Computed properties of TbSBr (P4/nmm)

This crystal was built from TbSF (P4/nmm) by replacing F by Br.

Method
Structure relaxed by PBEsol in the program VASP. Relaxed separately: PBEsol+U (our DFT code; an effective U of 6 eV on Tb f (orthogonalised atomic orbitals)) and the machine-learned potential SevenNet-0.

Computing times, on virtual CPUs of a shared AMD EPYC server
Method | k-points | One run
PBEsol (VASP) | 6×6×3 | not given
PBEsol+U (our DFT code) | 6×6×3 | 30 s on 1 CPU
SevenNet-0 | n/a | under 1 s on 1 CPU
One run is the wall time to compute the 6-atom cell from scratch, at fixed geometry with those k-points, plus any analysis of its bands, orbitals and charges, which differs between methods.

A machine-learned potential finds that this structure, once disturbed, distorts and gains at least 174 meV per atom. The formation energy's elemental references include the Br2 molecule and the S8 molecule. PBEsol: Without U the 4f levels lie too near the Fermi level. PBEsol+U: An open 4f shell can settle in one of several states, which need not be the lowest. Bulk TbSBr was computed with parallel spins. At its relaxed geometry under PBEsol, one antiparallel start ends within 15 meV per magnetic atom, so the true order is left open.

Structure
Tetragonal, P4/nmm (No. 129, origin choice 1), with a = 4.279 Å, c = 7.415 Å
Br 2a (0, 0, 0)
S 2c (0, 1/2, 0.362)
Tb 2c (1/2, 0, 0.280)

Stability
At 0 K, PBEsol+U finds it unstable against strain.

Properties
Property | PBEsol | PBEsol+U | SevenNet-0
Band gap (eV) | 0.09 | 0.54 | n/a
Formation energy (eV/atom) | −1.794 | n/a | −1.791
Spin moment per atom (μB) | 1.99 | 2.00 | n/a
Volume per atom (Å³) | 22.62 | 22.72 | 23.44
Harmonic-mean electron mass (m_e) | n/a | 0.402 | n/a

The PBEsol gap is so narrow that the bands may be crossed or inverted. PBEsol in our DFT code has no result, as its electronic state failed the program's own checks. r2SCAN in our DFT code has no result, as its electronic state failed the program's own checks.